Relaxed structures: Li2MgHgF6

In Li2MgHgF6, every Hg atom was replaced by Cu, Zn or Cd. Each began in the structure of Li2MgHgF6, and the atoms and the lattice relaxed within its symmetry.

Li2MgHgF6 (P4/mmm), unstable to distortion according to a learned potential, relaxed in rev-vdW-DF2 (VASP):
{"group": "P4/mmm", "cell": {"a": 4.252, "c": 8.685}, "sites": [["F", "2e", 0, 0.5, 0.5], ["F", "2f", 0, 0.5, 0], ["F", "2h", 0.5, 0.5, 0.2165], ["Hg", "1d", 0.5, 0.5, 0.5], ["Li", "2g", 0, 0, 0.1878], ["Mg", "1c", 0.5, 0.5, 0]]}

Li2MgCuF6 (P4/mmm), spin-polarized, unstable to distortion according to a learned potential, relaxed in rev-vdW-DF2 (VASP):
{"group": "P4/mmm", "cell": {"a": 3.918, "c": 7.838}, "sites": [["Cu", "1d", 0.5, 0.5, 0.5], ["F", "2e", 0, 0.5, 0.5], ["F", "2f", 0, 0.5, 0], ["F", "2h", 0.5, 0.5, 0.2475], ["Li", "2g", 0, 0, 0.2527], ["Mg", "1c", 0.5, 0.5, 0]]}

Li2MgZnF6 (P4/mmm), unstable to distortion according to a learned potential, relaxed in rev-vdW-DF2 (VASP):
{"group": "P4/mmm", "cell": {"a": 3.942, "c": 7.9}, "sites": [["F", "2e", 0, 0.5, 0.5], ["F", "2f", 0, 0.5, 0], ["F", "2h", 0.5, 0.5, 0.2445], ["Li", "2g", 0, 0, 0.2439], ["Mg", "1c", 0.5, 0.5, 0], ["Zn", "1d", 0.5, 0.5, 0.5]]}

Li2MgCdF6 (P4/mmm), unstable to distortion according to a learned potential, relaxed in rev-vdW-DF2 (VASP):
{"group": "P4/mmm", "cell": {"a": 4.185, "c": 8.34}, "sites": [["Cd", "1d", 0.5, 0.5, 0.5], ["F", "2e", 0, 0.5, 0.5], ["F", "2f", 0, 0.5, 0], ["F", "2h", 0.5, 0.5, 0.2263], ["Li", "2g", 0, 0, 0.2068], ["Mg", "1c", 0.5, 0.5, 0]]}
